Relaxed structures: SrCu2Al3

One point defect at a time was put into SrCu2Al3: Al vacancy (7-fold site); Sr vacancy; Cu interstitial. The perfect cell has 24 atoms. Its lattice was held, and the atoms relaxed.

SrCu2Al3 (Cmcm), relaxed in r2SCAN:
{"group": "Cmcm", "cell": {"a": 10.516, "b": 8.096, "c": 5.156}, "sites": [["Al", "4c", 0, 0.4305, 0.75], ["Al", "8g", 0.1977, 0.2267, 0.75], ["Cu", "8e", 0.2016, 0.5, 0], ["Sr", "4c", 0, 0.1596, 0.25]]}

SrCu2Al3 (Cmcm), relaxed in PBEsol:
{"group": "Cmcm", "cell": {"a": 10.414, "b": 8.072, "c": 5.133}, "sites": [["Al", "4c", 0, 0.433, 0.75], ["Al", "8g", 0.1962, 0.2257, 0.75], ["Cu", "8e", 0.2027, 0.5, 0], ["Sr", "4c", 0, 0.1599, 0.25]]}

A neutral Al vacancy (7-fold site) in SrCu2Al3 (Cmcm), 24-atom cell, relaxed in r2SCAN:
23
Lattice="0 -8.0959 0 -5.258 4.0479 -5.1563 5.258 4.0479 -5.1563" pbc="T T T"
Sr -0.149 1.339 -9.024
Al -0.004 4.605 -9.024
Cu 2.113 4.032 -7.732
Cu -2.079 4.063 -7.72
Al 3.159 -2.213 -6.455
Al 2.069 1.805 -6.461
Al -3.189 -2.243 -6.43
Sr 0.026 -1.279 -6.406
Al -2.099 1.835 -6.436
Al 0.008 3.493 -6.428
Cu -3.145 -0.016 -5.159
Cu 3.179 0.015 -5.171
Cu -2.123 4.02 -5.155
Cu 2.126 4.034 -5.157
Al 0.072 -3.413 -3.867
Al -2.054 -1.855 -3.867
Sr -0.01 1.327 -3.867
Al -3.173 2.194 -3.867
Al 3.17 2.198 -3.867
Cu -2.123 -4.076 -2.58
Cu 2.126 -4.062 -2.578
Al 0.008 -4.603 -1.306
Sr 0.026 -1.279 -1.329

A neutral Al vacancy (7-fold site) in SrCu2Al3 (Cmcm), 24-atom cell, relaxed in PBEsol:
23
Lattice="0 -8.072 0 -5.2068 4.036 -5.1328 5.2068 4.036 -5.1328" pbc="T T T"
Sr -0.138 1.334 -8.982
Al -0.005 4.569 -8.982
Cu -2.089 4.03 -7.699
Cu 2.105 4.021 -7.696
Al -3.172 -2.249 -6.403
Al 3.135 -2.212 -6.413
Sr 0.022 -1.267 -6.378
Al -2.071 1.824 -6.419
Al 2.035 1.787 -6.429
Al 0.006 3.508 -6.4
Cu -3.102 -0.015 -5.136
Cu 3.118 -0.006 -5.133
Cu -2.104 4.01 -5.129
Cu 2.126 4.012 -5.135
Al 0.098 -3.385 -3.85
Al -2.03 -1.843 -3.85
Sr -0.018 1.34 -3.85
Al -3.158 2.198 -3.85
Al 3.151 2.19 -3.85
Cu -2.104 -4.062 -2.57
Cu 2.126 -4.06 -2.564
Al 0.006 -4.564 -1.3
Sr 0.022 -1.267 -1.321

A neutral Sr vacancy in SrCu2Al3 (Cmcm), 24-atom cell, relaxed in r2SCAN:
{"group": "Imm2", "cell": {"a": 10.313, "b": 10.516, "c": 8.096}, "sites": [["Al", "2a", 0, 0, 0.8173], ["Al", "2b", 0, 0.5, 0.2931], ["Al", "4c", 0.2483, 0, 0.9412], ["Al", "4d", 0, 0.2007, 0.6076], ["Al", "4d", 0, 0.2877, 0.1087], ["Al", "8e", 0.2459, 0.1924, 0.1507], ["Cu", "8e", 0.1246, 0.3011, 0.3782], ["Cu", "8e", 0.1272, 0.2046, 0.8738], ["Sr", "2b", 0, 0.5, 0.7113], ["Sr", "4c", 0.2373, 0, 0.5187]]}

A neutral Sr vacancy in SrCu2Al3 (Cmcm), 24-atom cell, relaxed in PBEsol:
{"group": "Imm2", "cell": {"a": 10.266, "b": 10.414, "c": 8.072}, "sites": [["Al", "2a", 0, 0, 0.8208], ["Al", "2b", 0, 0.5, 0.2943], ["Al", "4c", 0.2494, 0, 0.9367], ["Al", "4d", 0, 0.1992, 0.6068], ["Al", "4d", 0, 0.2877, 0.108], ["Al", "8e", 0.2457, 0.1899, 0.152], ["Cu", "8e", 0.1245, 0.2994, 0.3783], ["Cu", "8e", 0.1274, 0.2059, 0.8735], ["Sr", "2b", 0, 0.5, 0.7107], ["Sr", "4c", 0.239, 0, 0.5206]]}

A neutral Cu interstitial in SrCu2Al3 (Cmcm), 24-atom cell, relaxed in r2SCAN:
25
Lattice="0 -8.0959 0 -5.258 4.0479 -5.1563 5.258 4.0479 -5.1563" pbc="T T T"
Sr 0.051 1.266 -9.268
Al 0.06 4.601 -9.16
Cu -2.101 4.126 -7.87
Cu 2.131 4.031 -7.829
Al 3.228 -2.213 -6.549
Al -3.088 -2.146 -6.549
Sr 0.102 -1.557 -6.549
Cu -0.446 1.091 -6.549
Al 1.989 1.722 -6.549
Al -2.473 2.109 -6.549
Al -0.015 3.48 -6.549
Cu 3.223 -0.016 -5.261
Cu -2.995 0.052 -5.261
Cu 2.131 4.031 -5.268
Cu -2.101 -3.969 -5.227
Al -2.043 -1.825 -3.961
Al 2.08 -1.795 -3.986
Al 3.215 2.223 -3.98
Al -3.178 2.253 -3.955
Al 0.06 -3.495 -3.937
Sr 0.051 1.266 -3.829
Cu -2.035 -4.064 -2.68
Cu 2.264 -3.996 -2.679
Al 0.086 -4.581 -1.392
Sr -0.198 -1.303 -1.392

A neutral Cu interstitial in SrCu2Al3 (Cmcm), 24-atom cell, relaxed in PBEsol:
25
Lattice="0 -8.072 0 -5.2068 4.036 -5.1328 5.2068 4.036 -5.1328" pbc="T T T"
Sr 0.061 1.267 -9.223
Al 0.072 4.566 -9.121
Cu 2.116 4.013 -7.79
Cu -2.083 4.126 -7.841
Al 3.22 -2.218 -6.519
Al -3.057 -2.137 -6.519
Sr 0.114 -1.575 -6.519
Cu -0.526 1.041 -6.519
Al 1.941 1.69 -6.519
Al -2.506 2.141 -6.519
Al -0.028 3.448 -6.519
Cu -2.083 -3.946 -5.196
Cu 3.192 -0.014 -5.241
Cu -2.919 0.068 -5.241
Cu 2.116 4.013 -5.247
Al 2.048 -1.774 -3.976
Al 3.206 2.228 -3.961
Al 0.072 -3.506 -3.916
Al -2.001 -1.808 -3.944
Al -3.158 2.262 -3.928
Sr 0.061 1.267 -3.814
Cu -2.015 -4.05 -2.663
Cu 2.288 -3.968 -2.664
Al 0.102 -4.546 -1.386
Sr -0.23 -1.294 -1.386
